Relaxed structures: Sc3YIn2Ga3N9

A uniaxial stress strained Sc3YIn2Ga3N9 along [1-100]. Positive strain is tensile. Indices refer to the conventional cell of the ordered crystal (P31m). On the hexagonal axes of the simpler crystal in which Y and In aren't told apart, [1-100] is of the type <11-20>. The atoms and the rest of the lattice relaxed, so that the only stress is the imposed one.

Sc3YIn2Ga3N9 (P31m), -1% uniaxial strain along [1-100], relaxed in PBEsol (VASP):
{"group": "Cm", "cell": {"a": 5.53, "b": 9.439, "c": 7.72, "beta": 90.42}, "sites": [["Ga", "2a", 0.1555, 0.5, 0.6609], ["Ga", "4b", 0.1701, 0.1702, 0.659], ["In", "4b", 0.4992, 0.1668, 0.0019], ["N", "2a", 0.0046, 0, 0.5128], ["N", "2a", 0.1712, 0.5, 0.181], ["N", "2a", 0.3436, 0, 0.8113], ["N", "4b", 0.0032, 0.3334, 0.5052], ["N", "4b", 0.1654, 0.1649, 0.1811], ["N", "4b", 0.322, 0.3266, 0.8112], ["Sc", "2a", 0.3344, 0, 0.3432], ["Sc", "4b", 0.3361, 0.3341, 0.3447], ["Y", "2a", 0.4988, 0.5, 0.9847]]}

Sc3YIn2Ga3N9 (P31m), -2% uniaxial strain along [1-100], relaxed in PBEsol (VASP):
{"group": "Cm", "cell": {"a": 5.557, "b": 9.344, "c": 7.733, "beta": 90.84}, "sites": [["Ga", "2a", 0.3483, 0, 0.3375], ["Ga", "4b", 0.3311, 0.3304, 0.3416], ["In", "4b", 0.0015, 0.3331, 0.9981], ["N", "2a", 0.16, 0.5, 0.1884], ["N", "2a", 0.328, 0, 0.8193], ["N", "2a", 0.4904, 0.5, 0.4878], ["N", "4b", 0.1818, 0.1732, 0.189], ["N", "4b", 0.334, 0.335, 0.8189], ["N", "4b", 0.4937, 0.1665, 0.4947], ["Sc", "2a", 0.1633, 0.5, 0.6577], ["Sc", "4b", 0.1617, 0.1658, 0.6548], ["Y", "2a", 0.0022, 0, 0.015]]}

Sc3YIn2Ga3N9 (P31m), -3% uniaxial strain along [1-100], relaxed in PBEsol (VASP):
{"group": "Cm", "cell": {"a": 5.588, "b": 9.248, "c": 7.751, "beta": 91.31}, "sites": [["Ga", "2a", 0.1456, 0.5, 0.6644], ["Ga", "4b", 0.1651, 0.1693, 0.6586], ["In", "4b", 0.4978, 0.167, 0.0023], ["N", "2a", 0.0159, 0, 0.5108], ["N", "2a", 0.1735, 0.5, 0.18], ["N", "2a", 0.3367, 0, 0.8121], ["N", "4b", 0.0105, 0.3337, 0.5048], ["N", "4b", 0.167, 0.1652, 0.1808], ["N", "4b", 0.3155, 0.3269, 0.8105], ["Sc", "2a", 0.3389, 0, 0.3417], ["Sc", "4b", 0.3405, 0.3343, 0.3458], ["Y", "2a", 0.4969, 0.5, 0.9855]]}

Sc3YIn2Ga3N9 (P31m), -3% uniaxial strain along [1-100], other dimensions held, relaxed in PBEsol (VASP):
{"group": "Cm", "cell": {"a": 5.505, "b": 9.248, "c": 7.708, "beta": 90.0}, "sites": [["Ga", "2a", 0.1562, 0.5, 0.6615], ["Ga", "4b", 0.1692, 0.1695, 0.6587], ["In", "4b", 0.4987, 0.1666, 0.0016], ["N", "2a", 0.0058, 0, 0.5132], ["N", "2a", 0.1717, 0.5, 0.181], ["N", "2a", 0.3417, 0, 0.8106], ["N", "4b", 0.0042, 0.3334, 0.5056], ["N", "4b", 0.1661, 0.1649, 0.181], ["N", "4b", 0.3202, 0.327, 0.8108], ["Sc", "2a", 0.3354, 0, 0.343], ["Sc", "4b", 0.3368, 0.3341, 0.345], ["Y", "2a", 0.4988, 0.5, 0.9853]]}
